Relaxed structures: In2Ga2AlP5

One point defect at a time was put into In2Ga2AlP5: P vacancy (next to 2 Ga and 2 In); Ga-on-P antisite (next to 2 Al, 1 Ga and 1 In); P vacancy (next to 1 Al, 2 Ga and 1 In). The perfect cell has 30 atoms. Its lattice was held, and the atoms relaxed.

A neutral P vacancy (next to 2 Ga and 2 In) in In2Ga2AlP5 (Cm), 30-atom cell, spin-polarized, relaxed in PBEsol (VASP):
29
Lattice="6.5818 -5.9477 0.005 6.5818 5.9477 0.005 -4.7804 0 8.4754" pbc="T T T"
P 7.228 3.965 1.289
P 7.233 -3.954 1.376
P 7.233 -0.011 1.376
Al 2.96 -1.983 1.684
Al 9.56 0.042 1.687
Al 2.978 1.941 1.682
P 3.535 -3.935 2.927
P 3.535 -0.03 2.927
P 3.503 3.965 2.876
In 6.01 3.965 3.495
In 6.006 -3.505 3.619
In 6.006 -0.46 3.619
P 0.026 0.162 4.795
P 6.608 1.821 4.8
Ga 2.379 -3.961 4.996
Ga 2.379 -0.004 4.996
Ga 2.8 3.965 5.085
P 3.049 -5.912 6.235
P 3.018 -1.983 6.165
P 3.049 1.946 6.235
Ga 5.378 -1.983 6.62
Ga -1.192 0.005 6.815
Ga 5.39 1.977 6.82
P -0.706 -1.983 8.041
P 5.815 -0.031 8.016
P -0.767 2.013 8.011
In 1.843 -1.983 8.413
In 8.316 0.027 8.449
In 1.735 1.955 8.444

A neutral Ga-on-P antisite (next to 2 Al, 1 Ga and 1 In) in In2Ga2AlP5 (Cm), 30-atom cell, spin-polarized, relaxed in PBEsol (VASP):
30
Lattice="6.5818 -5.9477 0.005 6.5818 5.9477 0.005 -4.7804 0 8.4754" pbc="T T T"
P 7.3 0 1.241
P 7.275 -3.962 1.323
P 7.275 3.962 1.323
Al 3.009 -2.118 1.668
Al 9.591 0 1.686
Al 3.009 2.118 1.668
Ga 3.391 0 2.925
P 3.526 -4.021 2.955
P 3.526 4.021 2.955
In 5.954 0 3.369
In 6.005 -3.969 3.505
In 6.005 3.969 3.505
P 6.677 -1.95 4.835
P 6.677 1.95 4.835
P 0.025 0 4.932
Ga 2.441 -3.967 5.06
Ga 2.354 0 5.091
Ga 2.441 3.967 5.06
P 3.086 -1.987 6.212
P 9.629 0 6.231
P 3.086 1.987 6.212
Ga 5.377 -1.957 6.791
Ga 5.377 1.957 6.791
Ga -1.279 0 6.869
P -0.725 -2.01 8.031
P -0.725 2.01 8.031
P 5.883 0 8.054
In 1.788 -1.994 8.384
In 8.39 0 8.429
In 1.788 1.994 8.384

A neutral P vacancy (next to 1 Al, 2 Ga and 1 In) in In2Ga2AlP5 (Cm), 30-atom cell, spin-polarized, relaxed in PBEsol (VASP):
29
Lattice="6.5818 -5.9477 0.005 6.5818 5.9477 0.005 -4.7804 0 8.4754" pbc="T T T"
P 7.155 -4.167 1.152
P 7.155 4.167 1.152
P 7.292 0 1.278
Al 2.896 -1.91 1.641
Al 2.896 1.91 1.641
Al 9.483 0 1.986
P 3.523 -3.887 2.908
P 3.506 0 2.946
P 3.523 3.887 2.908
In 6.043 -3.976 3.405
In 6.043 3.976 3.405
In 6.014 0 3.502
P 6.732 -2.017 4.851
P 0.072 0 4.87
P 6.732 2.017 4.851
Ga 2.514 -3.954 5.078
Ga 2.464 0 5.093
Ga 2.514 3.954 5.078
P 3.207 -1.95 6.258
P 9.564 0 6.288
P 3.207 1.95 6.258
Ga -1.276 0 6.831
Ga 5.542 -1.995 6.902
Ga 5.542 1.995 6.902
P -0.674 -1.931 8.075
In 7.595 0 8.122
P -0.674 1.931 8.075
In 1.853 -2.035 8.42
In 1.853 2.035 8.42
